Relaxed structures: Ca2Ag7

Films of Ca2Ag7 with (001) faces were cut to different thicknesses. Each has the bulk's composition, and bare surfaces. The in-plane lattice was held at the bulk's, and all atoms relaxed.

Ca2Ag7 (Cmcm), relaxed in PBE (Quantum ESPRESSO):
{"group": "Cmcm", "cell": {"a": 9.553, "b": 5.578, "c": 14.259}, "sites": [["Ag", "4c", 0, 0.1752, 0.75], ["Ag", "8g", 0.2493, 0.4242, 0.75], ["Ag", "16h", 0.1635, 0.172, 0.5758], ["Ca", "8f", 0, 0.3209, 0.1147]]}

The (001) surface of Ca2Ag7 (Cmcm), 7.1 Å film, relaxed in PBE (Quantum ESPRESSO):
9
Lattice="5.5314 0 0 -2.7186 4.8172 0 0 0 17.9651" pbc="T T F"
Ag 3.689 3.18 6.524
Ag 0.956 4.776 6.524
Ca 0.916 1.57 6.977
Ag 3.682 1.57 8.983
Ag -0.443 3.978 8.983
Ag 2.323 3.978 8.983
Ca 0.916 1.57 10.988
Ag 3.689 3.18 11.441
Ag 0.956 4.776 11.441

The (001) surface of Ca2Ag7 (Cmcm), 14.3 Å film, relaxed in PBE (Quantum ESPRESSO):
18
Lattice="5.5314 0 0 -2.7186 4.8172 0 0 0 25.0944" pbc="T T F"
Ag 3.695 3.18 6.568
Ag 0.954 4.781 6.568
Ca 0.915 1.567 6.949
Ag 3.677 1.571 8.99
Ag -0.439 3.974 8.99
Ag 2.322 3.977 9.017
Ca 0.903 1.547 10.91
Ag 3.672 3.194 11.476
Ag 0.977 4.768 11.476
Ag 1.836 0.05 13.618
Ag -0.859 1.623 13.618
Ca 1.91 3.27 14.185
Ag 0.491 0.841 16.077
Ag 3.252 0.843 16.105
Ag -0.864 3.246 16.105
Ca 1.898 3.25 18.146
Ag 1.859 0.036 18.527
Ag -0.882 1.637 18.527

The (001) surface of Ca2Ag7 (Cmcm), 21.4 Å film, relaxed in PBE (Quantum ESPRESSO):
27
Lattice="5.5314 0 0 -2.7186 4.8172 0 0 0 32.2236" pbc="T T F"
Ag 3.688 3.174 6.562
Ag 0.951 4.772 6.562
Ca 0.913 1.563 6.978
Ag 3.678 1.572 8.992
Ag -0.439 3.976 8.992
Ag 2.321 3.975 9.029
Ca 0.903 1.547 10.914
Ag 3.681 3.2 11.479
Ag 0.978 4.779 11.479
Ag 1.84 0.046 13.633
Ag -0.864 1.625 13.633
Ca 1.914 3.278 14.185
Ag 0.488 0.835 16.112
Ag 3.248 0.842 16.112
Ag -0.863 3.242 16.112
Ca 1.914 3.278 18.038
Ag 1.84 0.046 18.591
Ag -0.864 1.625 18.591
Ag 3.681 3.2 20.745
Ag 0.978 4.779 20.745
Ca 0.903 1.547 21.309
Ag 3.678 1.572 23.231
Ag -0.439 3.976 23.231
Ag 2.321 3.975 23.195
Ca 0.913 1.563 25.246
Ag 3.688 3.174 25.662
Ag 0.951 4.772 25.662
